Relaxed structures: HgZn3Se3Te

In HgZn3Se3Te, every Zn atom was replaced by Mg, Mn or Cd. Each began in the structure of HgZn3Se3Te, and the atoms and the lattice relaxed within its symmetry.

HgZn3Se3Te (P3m1), relaxed in r2SCAN:
{"group": "P3m1", "cell": {"a": 4.138, "c": 13.852}, "sites": [["Hg", "1c", "2/3", "1/3", 0.5197], ["Se", "1a", 0, 0, 0.9409], ["Se", "1c", "2/3", "1/3", 0.1739], ["Se", "1c", "2/3", "1/3", 0.7088], ["Te", "1a", 0, 0, 0.4191], ["Zn", "1a", 0, 0, 0.2284], ["Zn", "1a", 0, 0, 0.7631], ["Zn", "1c", "2/3", "1/3", 0.9962]]}

HgZn3Se3Te (P3m1), relaxed in PBEsol:
{"group": "P3m1", "cell": {"a": 4.111, "c": 13.746}, "sites": [["Hg", "1c", "2/3", "1/3", 0.5196], ["Se", "1a", 0, 0, 0.9409], ["Se", "1c", "2/3", "1/3", 0.1743], ["Se", "1c", "2/3", "1/3", 0.7085], ["Te", "1a", 0, 0, 0.4193], ["Zn", "1a", 0, 0, 0.2285], ["Zn", "1a", 0, 0, 0.7627], ["Zn", "1c", "2/3", "1/3", 0.9961]]}

HgMg3Se3Te (P3m1), relaxed in PBEsol:
{"group": "P3m1", "cell": {"a": 4.34, "c": 13.861}, "sites": [["Hg", "1c", "2/3", "1/3", 0.5147], ["Mg", "1a", 0, 0, 0.2286], ["Mg", "1a", 0, 0, 0.7554], ["Mg", "1c", "2/3", "1/3", 0.9927], ["Se", "1a", 0, 0, 0.9418], ["Se", "1c", "2/3", "1/3", 0.179], ["Se", "1c", "2/3", "1/3", 0.706], ["Te", "1a", 0, 0, 0.4318]]}

HgMn3Se3Te (P3m1), spin-polarized, not the ground state, relaxed in PBEsol:
{"group": "P3m1", "cell": {"a": 4.271, "c": 13.581}, "sites": [["Hg", "1c", "2/3", "1/3", 0.516], ["Mn", "1a", 0, 0, 0.2254], ["Mn", "1a", 0, 0, 0.7577], ["Mn", "1c", "2/3", "1/3", 0.9929], ["Se", "1a", 0, 0, 0.9441], ["Se", "1c", "2/3", "1/3", 0.1797], ["Se", "1c", "2/3", "1/3", 0.7103], ["Te", "1a", 0, 0, 0.4238]]}

HgCd3Se3Te (P3m1), relaxed in r2SCAN:
{"group": "P3m1", "cell": {"a": 4.421, "c": 14.415}, "sites": [["Cd", "1a", 0, 0, 0.2371], ["Cd", "1a", 0, 0, 0.7537], ["Cd", "1c", "2/3", "1/3", 0.9953], ["Hg", "1c", "2/3", "1/3", 0.5123], ["Se", "1a", 0, 0, 0.9389], ["Se", "1c", "2/3", "1/3", 0.1804], ["Se", "1c", "2/3", "1/3", 0.6977], ["Te", "1a", 0, 0, 0.4347]]}

HgCd3Se3Te (P3m1), held on the lattice of HgZn3Se3Te, relaxed in r2SCAN:
{"group": "P3m1", "cell": {"a": 4.138, "c": 13.853}, "sites": [["Cd", "1a", 0, 0, 0.2379], ["Cd", "1a", 0, 0, 0.7554], ["Cd", "1c", "2/3", "1/3", 0.9964], ["Hg", "1c", "2/3", "1/3", 0.5165], ["Se", "1a", 0, 0, 0.9375], ["Se", "1c", "2/3", "1/3", 0.1784], ["Se", "1c", "2/3", "1/3", 0.6976], ["Te", "1a", 0, 0, 0.4304]]}

HgCd3Se3Te (P3m1), held on the lattice of HgZn3Se3Te, relaxed in PBEsol:
{"group": "P3m1", "cell": {"a": 4.111, "c": 13.746}, "sites": [["Cd", "1a", 0, 0, 0.2373], ["Cd", "1a", 0, 0, 0.7556], ["Cd", "1c", "2/3", "1/3", 0.9963], ["Hg", "1c", "2/3", "1/3", 0.5165], ["Se", "1a", 0, 0, 0.9378], ["Se", "1c", "2/3", "1/3", 0.1785], ["Se", "1c", "2/3", "1/3", 0.6978], ["Te", "1a", 0, 0, 0.4301]]}
